Trigonal Sn2Si2Ge3 from first principles

The starting structure is that of Si (Fd-3m), with 3/7 of the Si replaced by Ge and 2/7 of the Si replaced by Sn in one ordered arrangement.

Method
We optimised the atoms and lattice with plane-wave r2SCAN in VASP, keeping the symmetry. For comparison we relaxed it with the machine-learned potential PET-MAD-S 1.6.

Computing times, on virtual CPUs of a shared AMD EPYC server
Method | k-points | One run
r2SCAN (VASP) | 8×8×8 | 5.1 min on 16 CPUs
PET-MAD-S 1.6 | n/a | under 1 s on 1 CPU
One run is the wall time to compute the 14-atom cell from scratch, at fixed geometry with those k-points, plus any analysis of its bands, orbitals and charges, which differs between methods.

Properties
Property | Method and value
Formation energy (eV/atom) | r2SCAN gives 0.094, PET-MAD-S 1.6 gives 0.088
Volume per atom (Å³) | r2SCAN gives 25.28, PET-MAD-S 1.6 gives 25.42
Bulk modulus (GPa) | PET-MAD-S 1.6 gives 60

It has no band gap in r2SCAN.

Stability
At 0 K, PET-MAD-S 1.6 finds no imaginary vibration in a supercell of 56 atoms. In r2SCAN it is unstable against its elements.

Structure
data_Sn2Si2Ge3
_symmetry_space_group_name_H-M 'R3m'
_symmetry_Int_Tables_number 160
_cell_length_a 4.15
_cell_length_b 4.15
_cell_length_c 71.184
_cell_angle_alpha 90
_cell_angle_beta 90
_cell_angle_gamma 120
loop_
_atom_site_label
_atom_site_fract_x
_atom_site_fract_y
_atom_site_fract_z
Si1 0 0 0.7856
Si2 0 0 0.1844
Si3 0 0 0.6071
Si4 0 0 0.6402
Ge1 0 0 0.3515
Ge2 0 0 0.0688
Ge3 0 0 0.8956
Ge4 0 0 0.2182
Ge5 0 0 0.9303
Ge6 0 0 0.317
Sn1 0 0 0.0318
Sn2 0 0 0.7492
Sn3 0 0 0.4652
Sn4 0 0 0.505